Relaxed structures: ZrTi2N2O

Films of ZrTi2N2O with (110) faces were cut to different thicknesses. Each has the bulk's composition, and bare surfaces. The in-plane lattice was held at the bulk's, and all atoms relaxed.

The (110) surface of ZrTi2N2O (I4mm), 4.4 Å film, relaxed in PBEsol:
12
Lattice="6.8321 -0.0002 0 -1.3992 4.1427 0 0 0 15.1863" pbc="T T F"
N 0.077 0.026 6.387
O 1.299 2.746 6.443
N 4.054 1.369 6.467
Zr 3.475 3.481 6.513
Ti 1.977 0.668 6.686
Ti 6.116 2.066 6.668
Ti 1.278 2.739 8.5
Ti 5.416 4.137 8.519
O 1.999 0.675 8.743
Zr 4.175 1.41 8.673
N 3.355 3.441 8.719
N -0.623 2.097 8.799

The (110) surface of ZrTi2N2O (I4mm), 6.6 Å film, relaxed in PBEsol:
18
Lattice="6.8321 -0.0002 0 -1.3992 4.1427 0 0 0 17.3727" pbc="T T F"
N 4.069 1.374 6.348
N 0.079 0.027 6.465
O 1.294 2.745 6.478
Zr 3.46 3.476 6.56
Ti 1.99 0.672 6.729
Ti 6.131 2.071 6.722
O 1.959 0.662 8.686
Zr 4.088 1.381 8.686
N -0.641 2.091 8.686
Ti 1.343 2.761 8.686
N 3.39 3.453 8.686
Ti 5.41 4.135 8.686
Ti 1.99 0.672 10.644
Ti 6.131 2.071 10.651
Zr 3.46 3.476 10.812
N 0.079 0.027 10.908
O 1.294 2.745 10.895
N 4.069 1.374 11.025

The (110) surface of ZrTi2N2O (I4mm), 8.7 Å film, relaxed in PBEsol:
24
Lattice="6.8321 -0.0002 0 -1.3992 4.1427 0 0 0 19.559" pbc="T T F"
N 4.088 1.381 6.369
O 1.289 2.743 6.406
N 0.076 0.026 6.495
Zr 3.454 3.474 6.522
Ti 1.983 0.67 6.723
Ti -0.677 2.079 6.708
Ti 1.311 2.75 8.548
N 3.36 3.443 8.641
Zr 4.114 1.389 8.692
N -0.633 2.094 8.711
Ti 5.414 4.136 8.716
O 1.987 0.671 8.799
N 0.066 0.022 10.848
Ti 6.113 2.065 10.843
O 1.288 2.743 10.76
N 4.06 1.371 10.918
Zr 3.414 3.461 10.867
Ti 2.01 0.679 11.011
Ti 1.284 2.741 12.836
Ti 0.022 0.007 12.851
Zr 4.154 1.403 13.037
N -0.624 2.097 13.064
O 1.989 0.672 13.153
N 3.388 3.452 13.19

The (110) surface of ZrTi2N2O (I4mm), 10.9 Å film, relaxed in PBEsol:
30
Lattice="6.8321 -0.0002 0 -1.3992 4.1427 0 0 0 21.7454" pbc="T T F"
N 4.067 1.374 6.358
N 0.087 0.029 6.479
O 1.296 2.745 6.49
Zr 3.477 3.482 6.529
Ti -0.685 2.076 6.734
Ti 1.981 0.669 6.764
Ti 1.328 2.756 8.644
Zr 4.124 1.393 8.681
N 3.375 3.447 8.657
Ti 5.395 4.13 8.706
O 1.98 0.669 8.786
N -0.629 2.095 8.751
N 0.05 0.017 10.873
Ti 1.969 0.665 10.873
N 4.056 1.37 10.873
Ti 6.123 2.068 10.873
O 1.302 2.747 10.873
Zr 3.436 3.468 10.873
O 1.98 0.669 12.96
N -0.629 2.095 12.995
Ti 5.395 4.13 13.04
Zr 4.124 1.393 13.064
Ti 1.328 2.756 13.101
N 3.375 3.447 13.089
Ti 1.981 0.669 14.981
Ti -0.685 2.076 15.011
Zr 3.477 3.482 15.217
N 0.087 0.029 15.266
O 1.296 2.745 15.255
N 4.067 1.374 15.388
